Relaxed structures: Al3PAsSb

In Al3PAsSb, every Al atom was replaced by B or Ga. Each began in the structure of Al3PAsSb, and the atoms and the lattice relaxed within its symmetry.

Al3PAsSb (Imm2), relaxed in LDA (GPAW):
{"group": "Imm2", "cell": {"a": 4.047, "b": 4.048, "c": 17.137}, "sites": [["Al", "2b", 0, 0.5, 0.0126], ["Al", "2b", 0, 0.5, 0.3245], ["Al", "2b", 0, 0.5, 0.6629], ["As", "2a", 0, 0, 0.7435], ["P", "2a", 0, 0, 0.0879], ["Sb", "2a", 0, 0, 0.4185]]}

Al3PAsSb (Imm2), relaxed in MS0 (VASP):
{"group": "Imm2", "cell": {"a": 4.09, "b": 4.091, "c": 17.393}, "sites": [["Al", "2b", 0, 0.5, 0.0129], ["Al", "2b", 0, 0.5, 0.3243], ["Al", "2b", 0, 0.5, 0.6629], ["As", "2a", 0, 0, 0.7434], ["P", "2a", 0, 0, 0.088], ["Sb", "2a", 0, 0, 0.4185]]}

B3PAsSb (Imm2), relaxed in MS0 (VASP):
{"group": "Imm2", "cell": {"a": 3.423, "b": 3.426, "c": 14.677}, "sites": [["As", "2b", 0, 0.5, 0.7438], ["B", "2a", 0, 0, 0.0152], ["B", "2a", 0, 0, 0.3234], ["B", "2a", 0, 0, 0.6615], ["P", "2b", 0, 0.5, 0.0875], ["Sb", "2b", 0, 0.5, 0.4186]]}

Ga3PAsSb (Imm2), relaxed in LDA (GPAW):
{"group": "Imm2", "cell": {"a": 4.035, "b": 4.036, "c": 17.088}, "sites": [["As", "2a", 0, 0, 0.7444], ["Ga", "2b", 0, 0.5, 0.0112], ["Ga", "2b", 0, 0.5, 0.3257], ["Ga", "2b", 0, 0.5, 0.6632], ["P", "2a", 0, 0, 0.0872], ["Sb", "2a", 0, 0, 0.4184]]}

Ga3PAsSb (Imm2), relaxed in MS0 (VASP):
{"group": "Imm2", "cell": {"a": 4.072, "b": 4.085, "c": 17.251}, "sites": [["As", "2a", 0, 0, 0.7444], ["Ga", "2b", 0, 0.5, 0.0112], ["Ga", "2b", 0, 0.5, 0.3257], ["Ga", "2b", 0, 0.5, 0.6634], ["P", "2a", 0, 0, 0.0871], ["Sb", "2a", 0, 0, 0.4182]]}

Ga3PAsSb (Imm2), held on the lattice of Al3PAsSb, relaxed in MS0 (VASP):
{"group": "Imm2", "cell": {"a": 4.09, "b": 4.091, "c": 17.393}, "sites": [["As", "2b", 0, 0.5, 0.7445], ["Ga", "2a", 0, 0, 0.0111], ["Ga", "2a", 0, 0, 0.3257], ["Ga", "2a", 0, 0, 0.663], ["P", "2b", 0, 0.5, 0.0872], ["Sb", "2b", 0, 0.5, 0.4184]]}
